Relaxed structures: Ga2SeS

A uniaxial stress strained Ga2SeS along [010]. Positive strain is tensile. Indices refer to the conventional cell of the ordered crystal (P2/m). The atoms and the rest of the lattice relaxed, so that the only stress is the imposed one.

Ga2SeS (P2/m), relaxed in PBEsol (GPAW):
{"group": "P2/m", "cell": {"a": 4.53, "b": 3.758, "c": 9.911, "beta": 91.42}, "sites": [["Ga", "2m", 0.0996, 0, 0.8822], ["Ga", "2n", 0.3806, 0.5, 0.3865], ["S", "2m", 0.0659, 0, 0.3462], ["Se", "2n", 0.4481, 0.5, 0.8465]]}

Ga2SeS (P2/m), -1% uniaxial strain along [010], relaxed in PBEsol (GPAW):
{"group": "P2/m", "cell": {"a": 4.569, "b": 3.72, "c": 9.905, "beta": 91.42}, "sites": [["Ga", "2m", 0.0998, 0, 0.8824], ["Ga", "2n", 0.3806, 0.5, 0.3866], ["S", "2m", 0.0657, 0, 0.3461], ["Se", "2n", 0.4481, 0.5, 0.8464]]}

Ga2SeS (P2/m), -0.5% uniaxial strain along [010], relaxed in PBEsol (GPAW):
{"group": "P2/m", "cell": {"a": 4.55, "b": 3.738, "c": 9.908, "beta": 91.42}, "sites": [["Ga", "2m", 0.0997, 0, 0.8823], ["Ga", "2n", 0.3806, 0.5, 0.3866], ["S", "2m", 0.0658, 0, 0.3462], ["Se", "2n", 0.4481, 0.5, 0.8464]]}

Ga2SeS (P2/m), +0.5% uniaxial strain along [010], relaxed in PBEsol (GPAW):
{"group": "P2/m", "cell": {"a": 4.509, "b": 3.776, "c": 9.915, "beta": 91.42}, "sites": [["Ga", "2m", 0.0995, 0, 0.8822], ["Ga", "2n", 0.3805, 0.5, 0.3864], ["S", "2m", 0.0657, 0, 0.3463], ["Se", "2n", 0.4484, 0.5, 0.8466]]}

Ga2SeS (P2/m), +1% uniaxial strain along [010], relaxed in PBEsol (GPAW):
{"group": "P2/m", "cell": {"a": 4.489, "b": 3.795, "c": 9.918, "beta": 91.42}, "sites": [["Ga", "2m", 0.0993, 0, 0.8821], ["Ga", "2n", 0.3806, 0.5, 0.3864], ["S", "2m", 0.0658, 0, 0.3464], ["Se", "2n", 0.4485, 0.5, 0.8466]]}

Ga2SeS (P2/m), +1% uniaxial strain along [010], other dimensions held, relaxed in PBEsol (GPAW):
{"group": "P2/m", "cell": {"a": 4.54, "b": 3.795, "c": 9.908, "beta": 91.43}, "sites": [["Ga", "2m", 0.0988, 0, 0.882], ["Ga", "2n", 0.3819, 0.5, 0.3861], ["S", "2m", 0.0709, 0, 0.3458], ["Se", "2n", 0.4436, 0.5, 0.8462]]}
